Relaxed structures: PtZrTiS6

In a sheet of PtZrTiS6, every Pt atom was replaced by Mo, Sn, Ta or W. Each began in the structure of PtZrTiS6, and the atoms and the in-plane lattice relaxed within its symmetry.

A sheet of PtZrTiS6, relaxed in PBE+rVV10L (VASP):
9
Lattice="6.0013 0 0 -3.0007 5.1973 0 0 0 15.8621" pbc="T T F"
S -0.892 1.737 6.479
S 1.942 3.556 6.479
S -1.05 5.101 6.479
Ti 0 0 7.931
Zr 3.001 1.732 7.931
Pt 0 3.465 7.931
S 0.892 1.737 9.383
S -1.942 3.556 9.383
S 1.05 5.101 9.383

A sheet of PtZrTiS6, relaxed in PW91 (SIESTA):
9
Lattice="6.0622 0 0 -3.0311 5.25 0 0 0 15.8621" pbc="T T F"
S -0.907 1.752 6.483
S 1.967 3.588 6.483
S -1.06 5.16 6.483
Ti 0 0 7.931
Zr 3.031 1.75 7.931
Pt 0 3.5 7.931
S 0.907 1.752 9.379
S -1.967 3.588 9.379
S 1.06 5.16 9.379

A sheet of MoZrTiS6, spin-polarized, relaxed in PBE (GPAW):
9
Lattice="5.9794 0 0 -2.9897 5.1783 0 0 0 15.8895" pbc="T T F"
S -0.918 1.721 6.468
S 1.958 3.522 6.468
S -1.04 5.113 6.468
Ti 0 0 7.945
Zr 2.99 1.726 7.945
Mo 0 3.452 7.945
S 0.918 1.721 9.421
S -1.958 3.522 9.421
S 1.04 5.113 9.421

A sheet of MoZrTiS6, spin-polarized, relaxed in PBE+rVV10L (VASP):
9
Lattice="5.9334 0 0 -2.9667 5.1385 0 0 0 15.8895" pbc="T T F"
S -0.908 1.708 6.457
S 1.941 3.498 6.457
S -1.034 5.071 6.457
Ti 0 0 7.945
Zr 2.967 1.713 7.945
Mo 0 3.426 7.945
S 0.908 1.708 9.433
S -1.941 3.498 9.433
S 1.034 5.071 9.433

A sheet of MoZrTiS6, spin-polarized, relaxed in PW91 (SIESTA):
9
Lattice="6.0118 0 0 -3.0059 5.2064 0 0 0 15.8895" pbc="T T F"
S -0.925 1.728 6.468
S 1.972 3.542 6.468
S -1.047 5.143 6.468
Ti 0 0 7.945
Zr 3.006 1.735 7.945
Mo 0 3.471 7.945
S 0.925 1.728 9.422
S -1.972 3.542 9.422
S 1.047 5.143 9.422

A sheet of SnZrTiS6, relaxed in PBE+rVV10L (VASP):
9
Lattice="6.2263 0 0 -3.1132 5.3921 0 0 0 15.9049" pbc="T T F"
S 1.975 0.005 6.496
S 5.234 1.708 6.496
S 2.13 3.679 6.496
Ti 0 0 7.952
Zr 3.113 1.797 7.952
Sn 0 3.595 7.952
S 4.251 0.005 9.409
S 0.992 1.708 9.409
S 4.096 3.679 9.409

A sheet of SnZrTiS6, relaxed in PW91 (SIESTA):
9
Lattice="6.2819 0 0 -3.141 5.4403 0 0 0 15.9049" pbc="T T F"
S 1.988 0.02 6.49
S 5.271 1.712 6.49
S 2.164 3.708 6.49
Ti 0 0 7.952
Zr 3.141 1.813 7.952
Sn 0 3.627 7.952
S 4.294 0.02 9.415
S 1.011 1.712 9.415
S 4.118 3.708 9.415

A sheet of TaZrTiS6, relaxed in PBE (GPAW):
9
Lattice="6.0417 0 0 -3.0208 5.2322 0 0 0 15.9011" pbc="T T F"
S -0.934 1.737 6.475
S 1.984 3.555 6.475
S -1.05 5.173 6.475
Ti 0 0 7.951
Zr 3.021 1.744 7.951
Ta 0 3.488 7.951
S 0.934 1.737 9.426
S -1.984 3.555 9.426
S 1.05 5.173 9.426

A sheet of TaZrTiS6, relaxed in PBE+rVV10L (VASP):
9
Lattice="6.0105 0 0 -3.0053 5.2052 0 0 0 15.9011" pbc="T T F"
S -0.927 1.726 6.469
S 1.974 3.54 6.469
S -1.047 5.145 6.469
Ti 0 0 7.951
Zr 3.005 1.735 7.951
Ta 0 3.47 7.951
S 0.927 1.726 9.432
S -1.974 3.54 9.432
S 1.047 5.145 9.432

A sheet of TaZrTiS6, relaxed in PW91 (SIESTA):
9
Lattice="6.0635 0 0 -3.0318 5.2512 0 0 0 15.9011" pbc="T T F"
S -0.936 1.746 6.475
S 1.988 3.568 6.475
S -1.052 5.189 6.475
Ti 0 0 7.951
Zr 3.032 1.75 7.951
Ta 0 3.501 7.951
S 0.936 1.746 9.426
S -1.988 3.568 9.426
S 1.052 5.189 9.426

A sheet of WZrTiS6, relaxed in PBE+rVV10L (VASP):
9
Lattice="5.8962 0 0 -2.9481 5.1062 0 0 0 15.8933" pbc="T T F"
S -0.896 1.71 6.446
S 1.915 3.475 6.446
S -1.019 5.027 6.446
Ti 0 0 7.947
Zr 2.948 1.702 7.947
W 0 3.404 7.947
S 0.896 1.71 9.447
S -1.915 3.475 9.447
S 1.019 5.027 9.447

A sheet of WZrTiS6, relaxed in PW91 (SIESTA):
9
Lattice="5.9593 0 0 -2.9797 5.1609 0 0 0 15.8933" pbc="T T F"
S -0.907 1.729 6.453
S 1.936 3.51 6.453
S -1.028 5.082 6.453
Ti 0 0 7.947
Zr 2.98 1.72 7.947
W 0 3.441 7.947
S 0.907 1.729 9.44
S -1.936 3.51 9.44
S 1.028 5.082 9.44
